Relaxed structures: BaMg4Ge3

One point defect at a time was put into BaMg4Ge3: Mg-on-Ge antisite (8-fold site); Ge vacancy (5-fold site); Ba interstitial. The perfect cell has 32 atoms. Its lattice was held, and the atoms relaxed.

A neutral Mg-on-Ge antisite (8-fold site) in BaMg4Ge3 (P4/mmm), 32-atom cell, relaxed in r2SCAN:
{"group": "I4/mmm", "cell": {"a": 9.263, "c": 17.465}, "sites": [["Ba", "4d", 0, 0.5, 0.25], ["Ba", "4e", 0, 0, 0.2447], ["Ge", "2b", 0, 0, 0.5], ["Ge", "4c", 0, 0.5, 0], ["Ge", "16m", 0.2499, 0.2499, 0.3233], ["Mg", "2a", 0, 0, 0], ["Mg", "16n", 0, 0.2484, 0.4094], ["Mg", "16n", 0, 0.2568, 0.0914]]}

A neutral Mg-on-Ge antisite (8-fold site) in BaMg4Ge3 (P4/mmm), 32-atom cell, relaxed in PBEsol:
{"group": "I4/mmm", "cell": {"a": 9.222, "c": 17.354}, "sites": [["Ba", "4d", 0, 0.5, 0.25], ["Ba", "4e", 0, 0, 0.2452], ["Ge", "2b", 0, 0, 0.5], ["Ge", "4c", 0, 0.5, 0], ["Ge", "16m", 0.25, 0.25, 0.3226], ["Mg", "2a", 0, 0, 0], ["Mg", "16n", 0, 0.2485, 0.4093], ["Mg", "16n", 0, 0.2569, 0.0919]]}

A neutral Ge vacancy (5-fold site) in BaMg4Ge3 (P4/mmm), 32-atom cell, relaxed in r2SCAN:
{"group": "I4mm", "cell": {"a": 9.263, "c": 17.465}, "sites": [["Ba", "8c", 0.2494, 0.2494, 0.2484], ["Ge", "2a", 0, 0, 0.1771], ["Ge", "2a", 0, 0, 0.6765], ["Ge", "2a", 0, 0, 0.8242], ["Ge", "4b", 0, 0.5, 0.1751], ["Ge", "4b", 0, 0.5, 0.3233], ["Ge", "8c", 0.2492, 0.2492, 0.4994], ["Mg", "8d", 0, 0.243, 0.0896], ["Mg", "8d", 0, 0.2461, 0.4133], ["Mg", "8d", 0, 0.2506, 0.909], ["Mg", "8d", 0, 0.2512, 0.5908]]}

A neutral Ge vacancy (5-fold site) in BaMg4Ge3 (P4/mmm), 32-atom cell, relaxed in PBEsol:
{"group": "I4mm", "cell": {"a": 9.222, "c": 17.354}, "sites": [["Ba", "8c", 0.2481, 0.2481, 0.7481], ["Ge", "2a", 0, 0, 0.1844], ["Ge", "2a", 0, 0, 0.6767], ["Ge", "2a", 0, 0, 0.8235], ["Ge", "4b", 0, 0.5, 0.1759], ["Ge", "4b", 0, 0.5, 0.3223], ["Ge", "8c", 0.2494, 0.2494, 0.4993], ["Mg", "8d", 0, 0.2424, 0.0914], ["Mg", "8d", 0, 0.2453, 0.4109], ["Mg", "8d", 0, 0.2509, 0.9093], ["Mg", "8d", 0, 0.2516, 0.59]]}

A neutral Ba interstitial in BaMg4Ge3 (P4/mmm), 32-atom cell, relaxed in r2SCAN:
{"group": "I4/mmm", "cell": {"a": 9.263, "c": 17.465}, "sites": [["Ba", "2b", 0, 0, 0.5], ["Ba", "8f", 0.25, 0.25, 0.25], ["Ge", "4e", 0, 0, 0.1786], ["Ge", "4e", 0, 0, 0.3257], ["Ge", "8g", 0, 0.5, 0.1781], ["Ge", "8h", 0.2482, 0.2482, 0], ["Mg", "16n", 0, 0.2448, 0.0898], ["Mg", "16n", 0, 0.2759, 0.4079]]}

A neutral Ba interstitial in BaMg4Ge3 (P4/mmm), 32-atom cell, relaxed in PBEsol:
{"group": "I4/mmm", "cell": {"a": 9.222, "c": 17.354}, "sites": [["Ba", "2b", 0, 0, 0.5], ["Ba", "8f", 0.25, 0.25, 0.25], ["Ge", "4e", 0, 0, 0.1799], ["Ge", "4e", 0, 0, 0.3259], ["Ge", "8g", 0, 0.5, 0.179], ["Ge", "8h", 0.2492, 0.2492, 0], ["Mg", "16n", 0, 0.2445, 0.0905], ["Mg", "16n", 0, 0.2751, 0.4071]]}
